Relaxed structures: PbZnS2

Films of PbZnS2 with (010) faces were cut to different thicknesses. Each has the bulk's composition, and bare surfaces. Indices refer to the conventional cell of the ordered crystal (Cm). The in-plane lattice was held at the bulk's, and all atoms relaxed.

PbZnS2 (Cm), relaxed in PBEsol (VASP):
{"group": "Cm", "cell": {"a": 12.89, "b": 3.748, "c": 4.022, "beta": 93.85}, "sites": [["Pb", "2a", 0.0925, 0, 0.1778], ["S", "2a", 0.1695, 0.5, 0.7056], ["S", "2a", 0.4073, 0, 0.1673], ["Zn", "2a", 0.3307, 0.5, 0.9493]]}

The (010) surface of PbZnS2 (Cm), 3.8 Å film, relaxed in PBEsol (VASP) (doubtful: the cells may differ in a second way, such as a distortion that only some of them made, so their differences needn't come from the stated change):
8
Lattice="4.0221 -0.0478 0 -0.7284 12.8745 0 0 0 14.8927" pbc="T T F"
S 2.867 1.977 6.582
Pb 0.524 7.818 6.647
Zn 2.786 4.189 6.983
S 0.775 5.232 7.351
S 0.41 11.669 7.541
Zn 2.421 10.627 7.909
Pb 0.888 1.381 8.246
S 2.503 8.414 8.311

The (010) surface of PbZnS2 (Cm), 5.7 Å film, relaxed in PBEsol (VASP) (doubtful: the cells may differ in a second way, such as a distortion that only some of them made, so their differences needn't come from the stated change):
12
Lattice="4.0221 -0.0478 0 -0.7284 12.8745 0 0 0 16.7853" pbc="T T F"
Pb 0.134 8.863 6.396
S 3.383 11.234 6.35
S 3.224 1.823 6.488
Zn -0.198 3.801 7.103
Pb 1.246 0.882 8.393
S 0.601 5.353 8.393
S 2.157 8.472 8.393
Zn 2.672 10.814 8.393
Zn -0.198 3.801 9.682
S 3.224 1.823 10.297
Pb 0.134 8.863 10.389
S 3.383 11.234 10.435

The (010) surface of PbZnS2 (Cm), 7.6 Å film, relaxed in PBEsol (VASP) (doubtful: the cells may differ in a second way, such as a distortion that only some of them made, so their differences needn't come from the stated change):
16
Lattice="4.0221 -0.0478 0 -0.7284 12.8745 0 0 0 18.678" pbc="T T F"
S 1.874 2.27 5.744
Pb 3.848 0.701 6.673
Zn 1.852 4.27 6.728
S -0.141 5.385 7.188
Pb 1.426 8.319 7.811
S 1.438 11.075 8.152
S 3.813 1.961 9.087
Zn -0.206 4.451 9.304
Zn -0.57 10.888 9.374
S 3.449 8.398 9.591
S 1.802 4.637 10.526
Pb 1.79 1.882 10.867
S -0.506 11.823 11.49
Pb 3.484 7.138 12.005
Zn 1.488 10.707 11.95
S 1.51 8.707 12.934
